Relaxed structures: LaIn2BiTe4

In LaIn2BiTe4, a fraction x of the Te atoms was replaced by S. Every composition used one cell of 8 atoms with 4 of these sites, and the atoms and the lattice relaxed.

LaIn2BiTe4 (P2/m), relaxed in r2SCAN+SOC:
{"group": "P2/m", "cell": {"a": 8.001, "b": 4.588, "c": 8.182, "beta": 108.87}, "sites": [["Bi", "1e", 0.5, 0.5, 0], ["In", "1f", 0, 0.5, 0.5], ["In", "1g", 0.5, 0, 0.5], ["La", "1a", 0, 0, 0], ["Te", "2m", 0.254, 0, 0.7607], ["Te", "2n", 0.2443, 0.5, 0.238]]}

LaIn2BiTe3S (Pm), relaxed in PBEsol:
{"group": "Pm", "cell": {"a": 7.511, "b": 4.391, "c": 8.203, "beta": 106.99}, "sites": [["Bi", "1b", 0.4945, 0.5, 0.0111], ["In", "1a", 0.4712, 0, 0.497], ["In", "1b", 0.0675, 0.5, 0.5618], ["La", "1a", 0.9989, 0, 0.9646], ["S", "1a", 0.2606, 0, 0.7861], ["Te", "1a", 0.7374, 0, 0.2266], ["Te", "1b", 0.2263, 0.5, 0.2217], ["Te", "1b", 0.7435, 0.5, 0.731]]}

LaIn2BiTe3S (Pm), relaxed in r2SCAN+SOC:
{"group": "Pm", "cell": {"a": 7.713, "b": 4.476, "c": 8.401, "beta": 106.94}, "sites": [["Bi", "1b", 0.4943, 0.5, 0.0181], ["In", "1a", 0.4746, 0, 0.5055], ["In", "1b", 0.0722, 0.5, 0.5697], ["La", "1a", 0.9996, 0, 0.9622], ["S", "1a", 0.2472, 0, 0.7796], ["Te", "1a", 0.7304, 0, 0.2175], ["Te", "1b", 0.2292, 0.5, 0.2169], ["Te", "1b", 0.7525, 0.5, 0.7305]]}

LaIn2BiTe2S2 (P2/m), unstable to distortion according to a learned potential, relaxed in PBEsol:
{"group": "P2/m", "cell": {"a": 7.497, "b": 4.322, "c": 8.178, "beta": 110.46}, "sites": [["Bi", "1e", 0.5, 0.5, 0], ["In", "1f", 0, 0.5, 0.5], ["In", "1g", 0.5, 0, 0.5], ["La", "1a", 0, 0, 0], ["S", "2n", 0.2413, 0.5, 0.1907], ["Te", "2m", 0.2482, 0, 0.7532]]}

LaIn2BiTe2S2 (P2/m), unstable to distortion according to a learned potential, relaxed in r2SCAN+SOC:
{"group": "P2/m", "cell": {"a": 7.721, "b": 4.329, "c": 8.202, "beta": 110.9}, "sites": [["Bi", "1e", 0.5, 0.5, 0], ["In", "1f", 0, 0.5, 0.5], ["In", "1g", 0.5, 0, 0.5], ["La", "1a", 0, 0, 0], ["S", "2n", 0.2391, 0.5, 0.1923], ["Te", "2m", 0.2393, 0, 0.743]]}

LaIn2BiTeS3 (Pm), relaxed in PBEsol:
{"group": "Pm", "cell": {"a": 7.102, "b": 4.259, "c": 8.023, "beta": 110.25}, "sites": [["Bi", "1b", 0.5091, 0.5, 0.9898], ["In", "1a", 0.5369, 0, 0.5037], ["In", "1b", 0.9689, 0.5, 0.4492], ["La", "1a", 0.0081, 0, 0.0325], ["S", "1a", 0.7369, 0, 0.2139], ["S", "1b", 0.2383, 0.5, 0.2474], ["S", "1b", 0.7672, 0.5, 0.82], ["Te", "1a", 0.2348, 0, 0.7436]]}

LaIn2BiTeS3 (Pm), relaxed in r2SCAN+SOC:
{"group": "Pm", "cell": {"a": 7.406, "b": 4.289, "c": 8.131, "beta": 110.87}, "sites": [["Bi", "1b", 0.5058, 0.5, 0.9861], ["In", "1a", 0.5242, 0, 0.4904], ["In", "1b", 0.9855, 0.5, 0.443], ["La", "1a", 0.9967, 0, 0.0286], ["S", "1a", 0.7653, 0, 0.2373], ["S", "1b", 0.2264, 0.5, 0.2429], ["S", "1b", 0.7553, 0.5, 0.8199], ["Te", "1a", 0.2407, 0, 0.7519]]}

LaIn2BiS4 (P2/m), relaxed in PBEsol:
{"group": "P2/m", "cell": {"a": 7.134, "b": 4.129, "c": 7.593, "beta": 108.41}, "sites": [["Bi", "1e", 0.5, 0.5, 0], ["In", "1f", 0, 0.5, 0.5], ["In", "1g", 0.5, 0, 0.5], ["La", "1a", 0, 0, 0], ["S", "2m", 0.2615, 0, 0.7808], ["S", "2n", 0.2406, 0.5, 0.2164]]}

LaIn2BiS4 (P2/m), relaxed in r2SCAN+SOC:
{"group": "P2/m", "cell": {"a": 7.237, "b": 4.19, "c": 7.706, "beta": 108.47}, "sites": [["Bi", "1e", 0.5, 0.5, 0], ["In", "1f", 0, 0.5, 0.5], ["In", "1g", 0.5, 0, 0.5], ["La", "1a", 0, 0, 0], ["S", "2m", 0.2615, 0, 0.782], ["S", "2n", 0.2398, 0.5, 0.2144]]}
